Relaxed structures: Li2HOCl

Biaxial strain was applied to Li2HOCl in the (001) plane. Positive strain is tensile. The atoms and the rest of the lattice relaxed, so that the only stress is the imposed one.

Li2HOCl (Pnma), -1.2% biaxial strain in the (001) plane, relaxed in PBEsol (VASP):
{"group": "Pnma", "cell": {"a": 9.533, "b": 5.345, "c": 5.617}, "sites": [["Cl", "4c", 0.1997, 0.25, 0.1009], ["H", "4c", 0.0634, 0.25, 0.7737], ["Li", "8d", 0.1184, 0.5002, 0.4265], ["O", "4c", 0.0237, 0.25, 0.6121]]}

Li2HOCl (Pnma), +1.2% biaxial strain in the (001) plane, relaxed in PBEsol (VASP):
{"group": "Pnma", "cell": {"a": 9.764, "b": 5.475, "c": 5.468}, "sites": [["Cl", "4c", 0.2049, 0.25, 0.1004], ["H", "4c", 0.0624, 0.25, 0.7749], ["Li", "8d", 0.1162, 0.5004, 0.4257], ["O", "4c", 0.0215, 0.25, 0.6105]]}

Li2HOCl (Pnma), +2.4% biaxial strain in the (001) plane, relaxed in PBEsol (VASP):
{"group": "Pnma", "cell": {"a": 9.88, "b": 5.539, "c": 5.391}, "sites": [["Cl", "4c", 0.2072, 0.25, 0.1004], ["H", "4c", 0.0617, 0.25, 0.7758], ["Li", "8d", 0.1153, 0.5005, 0.4257], ["O", "4c", 0.0203, 0.25, 0.6097]]}

Li2HOCl (Pnma), +2.4% biaxial strain in the (001) plane, other dimensions held, relaxed in PBEsol (VASP):
{"group": "Pnma", "cell": {"a": 9.88, "b": 5.539, "c": 5.544}, "sites": [["Cl", "4c", 0.2054, 0.25, 0.1001], ["H", "4c", 0.0621, 0.25, 0.7688], ["Li", "8d", 0.1156, 0.5004, 0.4253], ["O", "4c", 0.0214, 0.25, 0.6068]]}
